Relaxed structures: Hf3Co4Ge4

One point defect at a time was put into Hf3Co4Ge4: Co-on-Hf antisite (12-fold site); C interstitial. The perfect cell has 33 atoms. Its lattice was held, and the atoms relaxed.

Hf3Co4Ge4 (Immm), relaxed in PBEsol:
{"group": "Immm", "cell": {"a": 3.778, "b": 6.538, "c": 12.726}, "sites": [["Co", "8l", 0, 0.2993, 0.3233], ["Ge", "4h", 0, 0.1996, 0.5], ["Ge", "4i", 0, 0, 0.2151], ["Hf", "2a", 0, 0, 0], ["Hf", "4j", 0, 0.5, 0.129]]}

A neutral Co-on-Hf antisite (12-fold site) in Hf3Co4Ge4 (Immm), 33-atom cell, spin-polarized, relaxed in PBEsol:
33
Lattice="1.8892 3.269 -6.3628 -1.8892 -3.269 -6.3628 -7.5566 6.5379 0" pbc="T T T"
Hf -7.546 6.554 -12.685
Hf -3.807 3.22 -11.103
Co -1.841 1.303 -10.479
Co -5.681 5.189 -10.468
Ge -7.468 6.554 -9.881
Ge -5.681 3.191 -9.083
Ge -1.889 3.269 -9.129
Co -3.766 1.935 -8.628
Co 0.049 1.985 -8.62
Co -7.499 4.584 -8.6
Co -3.828 4.553 -8.62
Hf -1.91 0.002 -8.024
Co -5.667 6.538 -7.862
Ge -3.772 -1.304 -6.362
Ge -3.784 1.304 -6.362
Ge 0.045 1.296 -6.422
Hf -1.889 3.269 -6.401
Ge -3.824 5.241 -6.422
Ge -7.524 5.267 -6.394
Ge -3.81 7.809 -6.394
Hf -5.678 3.253 -6.322
Hf -1.861 0.049 -4.74
Hf -5.667 6.538 -4.724
Co 0.059 1.982 -4.152
Co -3.837 4.556 -4.152
Co -3.827 1.966 -4.116
Co -7.543 4.618 -4.106
Ge -1.889 3.269 -3.681
Ge -5.756 3.253 -3.518
Ge 0.013 0.078 -2.72
Co -1.901 1.334 -2.265
Co -5.726 5.223 -2.237
Hf -3.757 3.267 -1.661

A neutral Co-on-Hf antisite (12-fold site) in Hf3Co4Ge4 (Immm), 33-atom cell, spin-polarized, relaxed in r2SCAN (doubtful):
33
Lattice="1.8965 3.2871 -6.3897 -1.8965 -3.2871 -6.3897 -7.586 6.5742 0" pbc="T T T"
Hf -3.822 3.248 -11.14
Co -1.866 1.296 -10.531
Co -5.694 5.256 -10.495
Ge -7.535 6.594 -9.934
Ge -1.896 3.287 -9.175
Ge -5.716 3.172 -9.141
Co 0.065 2.017 -8.657
Co -7.501 4.608 -8.653
Co -3.858 4.557 -8.657
Co -3.772 1.966 -8.647
Hf -1.924 0.01 -8.053
Co -5.689 6.574 -7.92
Ge -3.782 -1.314 -6.383
Ge -3.804 1.314 -6.383
Ge 0.047 1.316 -6.43
Hf -9.444 3.312 -6.354
Hf -5.728 3.262 -6.354
Hf -1.896 3.287 -6.425
Ge -7.546 5.299 -6.423
Ge -3.84 5.258 -6.43
Ge -3.833 7.85 -6.423
Hf -5.689 6.574 -4.762
Hf -1.868 0.039 -4.75
Co 0.035 2.019 -4.17
Co -3.828 4.555 -4.17
Co -3.824 1.992 -4.142
Co -7.582 4.605 -4.105
Ge -1.896 3.287 -3.676
Ge -5.741 3.268 -3.544
Ge 0.027 0.115 -2.752
Co -1.918 1.321 -2.257
Co -5.775 5.254 -2.263
Hf -3.765 3.277 -1.663

A neutral C interstitial in Hf3Co4Ge4 (Immm), 33-atom cell, relaxed in PBEsol:
34
Lattice="1.8892 3.269 -6.3628 -1.8892 -3.269 -6.3628 -7.5566 6.5379 0" pbc="T T T"
Hf -3.722 3.254 -11.165
C -7.487 5.118 -10.652
Co -5.677 5.224 -10.57
Co -1.942 1.333 -10.547
Ge 0.023 0.415 -9.925
Ge -5.597 3.214 -9.158
Ge -1.861 3.305 -9.16
Co -7.482 4.635 -8.805
Co -3.7 1.926 -8.678
Co -3.761 4.585 -8.725
Co 0.026 2.095 -8.484
Hf -1.899 -0.04 -8.034
Hf -5.577 6.514 -8.036
Hf -5.599 3.245 -6.451
Ge -7.549 5.138 -6.477
Ge -3.668 5.165 -6.47
Ge -3.671 7.799 -6.471
Ge -3.721 -1.347 -6.428
Ge 0.007 1.187 -6.404
Ge -3.724 1.284 -6.425
Hf -1.808 3.212 -6.427
Hf -5.639 9.683 -6.305
Hf -5.592 6.275 -4.854
Hf -1.852 -0.043 -4.768
Co -3.73 1.944 -4.197
Co 0.14 1.941 -4.186
Co -7.456 4.596 -4.168
Co -3.676 4.565 -4.194
Ge -1.834 3.215 -3.703
Ge -5.599 3.262 -3.708
Ge -7.492 6.517 -2.741
Co -1.824 1.321 -2.33
Co -5.605 5.212 -2.328
Hf -3.695 3.238 -1.723

A neutral C interstitial in Hf3Co4Ge4 (Immm), 33-atom cell, relaxed in r2SCAN:
34
Lattice="1.8965 3.2871 -6.3897 -1.8965 -3.2871 -6.3897 -7.586 6.5742 0" pbc="T T T"
Hf -3.736 3.267 -11.203
C -7.516 5.136 -10.678
Co -1.942 1.338 -10.592
Co -5.715 5.249 -10.614
Ge 0.023 0.41 -9.97
Ge -5.618 3.23 -9.189
Ge -1.866 3.321 -9.197
Co -3.772 4.609 -8.767
Co -7.514 4.661 -8.832
Co -3.713 1.935 -8.72
Co 0.03 2.099 -8.537
Hf -1.909 -0.035 -8.073
Hf -5.597 6.55 -8.075
Ge -3.736 -1.352 -6.456
Ge -3.741 1.296 -6.452
Hf -1.817 3.235 -6.459
Hf -5.625 3.264 -6.477
Ge -7.576 5.174 -6.497
Ge -3.686 5.193 -6.499
Ge -3.685 7.841 -6.501
Ge 0.007 1.204 -6.44
Hf -5.656 9.746 -6.339
Hf -5.614 6.3 -4.864
Hf -1.859 -0.037 -4.783
Co 0.156 1.948 -4.207
Co -3.742 1.954 -4.209
Co -7.491 4.624 -4.175
Co -3.694 4.594 -4.207
Ge -1.838 3.235 -3.724
Ge -5.625 3.277 -3.727
Ge -7.521 6.553 -2.749
Co -1.829 1.33 -2.345
Co -5.628 5.238 -2.344
Hf -3.709 3.257 -1.741
